Relaxed structures: LiInSnO4

One point defect at a time was put into LiInSnO4: Li vacancy; In vacancy. The perfect cell has 28 atoms. Its lattice was held, and the atoms relaxed.

LiInSnO4 (Pmc21), relaxed in PBE:
{"group": "Pmc2_1", "cell": {"a": 3.23, "b": 5.203, "c": 10.453}, "sites": [["In", "2b", 0.5, 0.249, 0.2099], ["Li", "2b", 0.5, 0.1787, 0.8842], ["O", "2a", 0, 0.0428, 0.3216], ["O", "2a", 0, 0.4728, 0.1378], ["O", "2b", 0.5, 0.037, 0.5548], ["O", "2b", 0.5, 0.4624, 0.4005], ["Sn", "2a", 0, 0.2713, 0.4912]]}

A neutral Li vacancy in LiInSnO4 (Pmc21), 28-atom cell, spin-polarized, relaxed in PBE:
27
Lattice="-3.2298 5.2032 0 -3.2298 -5.2032 0 3.2298 0 10.4527" pbc="T T T"
O -4.845 -0.188 0.551
O -1.615 -0.232 0.595
O -3.284 -2.771 1.408
O -3.176 2.432 1.408
In -4.845 1.364 2.111
In -1.615 1.188 2.25
O -3.341 0.304 3.345
O 0.111 0.304 3.345
Li -1.615 4.244 3.966
O -1.615 -2.832 4.195
O -1.615 2.358 4.184
Sn -3.209 1.373 5.166
Sn -0.021 1.373 5.166
O 1.615 0.198 5.829
O -1.615 0.308 5.97
O -0.01 -2.418 6.625
O 0.01 2.785 6.625
In -1.615 -1.288 7.417
In -1.615 3.908 7.427
O -3.244 -0.223 8.6
O 0.014 -0.223 8.6
Li -1.615 0.919 9.219
Li 1.615 0.923 9.276
O -1.615 -2.406 9.38
O -1.615 2.782 9.407
Sn -0.008 -1.422 10.354
Sn 0.008 3.781 10.354

A neutral In vacancy in LiInSnO4 (Pmc21), 28-atom cell, spin-polarized, relaxed in PBE:
27
Lattice="-3.2298 5.2032 0 -3.2298 -5.2032 0 3.2298 0 10.4527" pbc="T T T"
O -1.615 0 0.626
O -4.845 -0.084 0.699
O -3.219 -2.547 1.541
O -3.241 2.656 1.541
In -4.845 1.427 2.223
In -1.615 1.43 2.23
O -3.247 0.282 3.316
O 0.017 0.282 3.316
Li -1.615 4.279 3.898
Li -1.615 -0.964 4.053
O -1.615 2.438 4.239
O -1.615 -2.816 4.375
Sn -3.196 1.305 5.157
Sn -0.033 1.305 5.157
O -1.615 0.056 5.704
O 1.615 0.074 5.779
O -2.867 2.248 6.962
O -0.363 2.248 6.962
In -1.615 3.927 7.465
Li -1.615 0.415 7.726
O -3.337 -0.196 8.602
O 0.107 -0.196 8.602
Li 1.615 1.097 9.125
O -1.615 2.958 9.556
O -1.615 -2.317 9.655
Sn -0.012 -1.201 10.431
Sn 0.012 4.002 10.431
